Relaxed structures: RbNa2Ag3P2

In RbNa2Ag3P2, a fraction x of the Rb atoms was replaced by Cs. Every composition used one cell of 16 atoms with 2 of these sites, and the atoms and the lattice relaxed.

RbNa2Ag3P2 (C2/m), relaxed in r2SCAN (VASP) (doubtful: the k-mesh, or the interpolation on it, may be too coarse):
{"group": "C2/m", "cell": {"a": 9.886, "b": 5.738, "c": 7.454, "beta": 116.2}, "sites": [["Ag", "2c", 0, 0, 0.5], ["Ag", "4f", 0.25, 0.25, 0.5], ["Na", "4i", 0.0916, 0.5, 0.7799], ["P", "4i", 0.2425, 0.5, 0.2285], ["Rb", "2a", 0, 0, 0]]}

RbNa2Ag3P2 (C2/m), relaxed in PBEsol (VASP) (doubtful: the k-mesh, or the interpolation on it, may be too coarse):
{"group": "C2/m", "cell": {"a": 9.811, "b": 5.696, "c": 7.371, "beta": 116.25}, "sites": [["Ag", "2c", 0, 0, 0.5], ["Ag", "4f", 0.25, 0.25, 0.5], ["Na", "4i", 0.0915, 0.5, 0.776], ["P", "4i", 0.2422, 0.5, 0.2276], ["Rb", "2a", 0, 0, 0]]}

RbNa2Ag3P2 (C2/m), relaxed in HSE06 (VASP):
{"group": "C2/m", "cell": {"a": 10.035, "b": 5.789, "c": 7.483, "beta": 116.56}, "sites": [["Ag", "2c", 0, 0, 0.5], ["Ag", "4f", 0.25, 0.25, 0.5], ["Na", "4i", 0.096, 0.5, 0.7868], ["P", "4i", 0.2438, 0.5, 0.2314], ["Rb", "2a", 0, 0, 0]]}

CsRbNa4Ag6P4 (P2/m), relaxed in PBEsol (VASP) (doubtful: the k-mesh, or the interpolation on it, may be too coarse):
{"group": "P2/m", "cell": {"a": 7.426, "b": 5.719, "c": 9.365, "beta": 109.13}, "sites": [["Ag", "1d", 0.5, 0, 0], ["Ag", "1f", 0, 0.5, 0.5], ["Ag", "4o", 0.2501, 0.2501, 0.7483], ["Cs", "1a", 0, 0, 0], ["Na", "2m", 0.1848, 0, 0.4104], ["Na", "2n", 0.3177, 0.5, 0.0924], ["P", "2m", 0.4878, 0, 0.2578], ["P", "2n", 0.013, 0.5, 0.2442], ["Rb", "1h", 0.5, 0.5, 0.5]]}

CsRbNa4Ag6P4 (P2/m), relaxed in HSE06 (VASP):
{"group": "P2/m", "cell": {"a": 7.534, "b": 5.818, "c": 9.527, "beta": 108.5}, "sites": [["Ag", "1d", 0.5, 0, 0], ["Ag", "1f", 0, 0.5, 0.5], ["Ag", "4o", 0.2497, 0.2502, 0.7482], ["Cs", "1a", 0, 0, 0], ["Na", "2m", 0.192, 0, 0.4071], ["Na", "2n", 0.3123, 0.5, 0.0988], ["P", "2m", 0.4903, 0, 0.2563], ["P", "2n", 0.0115, 0.5, 0.2463], ["Rb", "1h", 0.5, 0.5, 0.5]]}

CsNa2Ag3P2 (C2/m), relaxed in PBEsol (VASP) (doubtful: the k-mesh, or the interpolation on it, may be too coarse):
{"group": "C2/m", "cell": {"a": 9.899, "b": 5.745, "c": 7.484, "beta": 116.11}, "sites": [["Ag", "2c", 0, 0, 0.5], ["Ag", "4f", 0.25, 0.25, 0.5], ["Cs", "2a", 0, 0, 0], ["Na", "4i", 0.09, 0.5, 0.7723], ["P", "4i", 0.2442, 0.5, 0.2338]]}
